Relaxed structures: ScZrRu2

In ScZrRu2, every Ru atom was replaced by Ni, Rh or Ir. Each began in the structure of ScZrRu2, and the atoms and the lattice relaxed within its symmetry.

ScZrRu2 (Fm-3m), relaxed in PBEsol (our DFT code):
{"group": "Fm-3m", "cell": {"a": 6.394}, "sites": [["Ru", "8c", 0.25, 0.25, 0.25], ["Sc", "4a", 0, 0, 0], ["Zr", "4b", 0, 0, 0.5]]}

ScZrRu2 (Fm-3m), relaxed in SG4 (VASP):
{"group": "Fm-3m", "cell": {"a": 6.401}, "sites": [["Ru", "8c", 0.25, 0.25, 0.25], ["Sc", "4a", 0, 0, 0], ["Zr", "4b", 0, 0, 0.5]]}

ScZrRu2 (Fm-3m), relaxed in AM05 (Quantum ESPRESSO):
{"group": "Fm-3m", "cell": {"a": 6.394}, "sites": [["Ru", "8c", 0.25, 0.25, 0.25], ["Sc", "4a", 0, 0, 0], ["Zr", "4b", 0, 0, 0.5]]}

ScZrNi2 (Fm-3m), relaxed in AM05 (Quantum ESPRESSO):
{"group": "Fm-3m", "cell": {"a": 6.293}, "sites": [["Ni", "8c", 0.25, 0.25, 0.25], ["Sc", "4a", 0, 0, 0], ["Zr", "4b", 0, 0, 0.5]]}

ScZrRh2 (Fm-3m), relaxed in SG4 (VASP):
{"group": "Fm-3m", "cell": {"a": 6.454}, "sites": [["Rh", "8c", 0.25, 0.25, 0.25], ["Sc", "4a", 0, 0, 0], ["Zr", "4b", 0, 0, 0.5]]}

ScZrRh2 (Fm-3m), relaxed in AM05 (Quantum ESPRESSO):
{"group": "Fm-3m", "cell": {"a": 6.449}, "sites": [["Rh", "8c", 0.25, 0.25, 0.25], ["Sc", "4a", 0, 0, 0], ["Zr", "4b", 0, 0, 0.5]]}

ScZrIr2 (Fm-3m), unstable to distortion according to a learned potential, relaxed in AM05 (Quantum ESPRESSO):
{"group": "Fm-3m", "cell": {"a": 6.463}, "sites": [["Ir", "8c", 0.25, 0.25, 0.25], ["Sc", "4a", 0, 0, 0], ["Zr", "4b", 0, 0, 0.5]]}

ScZrNi2 (Fm-3m), held on the lattice of ScZrRu2, spin-polarized, relaxed in PBEsol (our DFT code):
{"group": "Fm-3m", "cell": {"a": 6.394}, "sites": [["Ni", "8c", 0.25, 0.25, 0.25], ["Sc", "4a", 0, 0, 0], ["Zr", "4b", 0, 0, 0.5]]}

ScZrNi2 (Fm-3m), held on the lattice of ScZrRu2, spin-polarized, relaxed in AM05 (Quantum ESPRESSO):
{"group": "Fm-3m", "cell": {"a": 6.394}, "sites": [["Ni", "8c", 0.25, 0.25, 0.25], ["Sc", "4a", 0, 0, 0], ["Zr", "4b", 0, 0, 0.5]]}
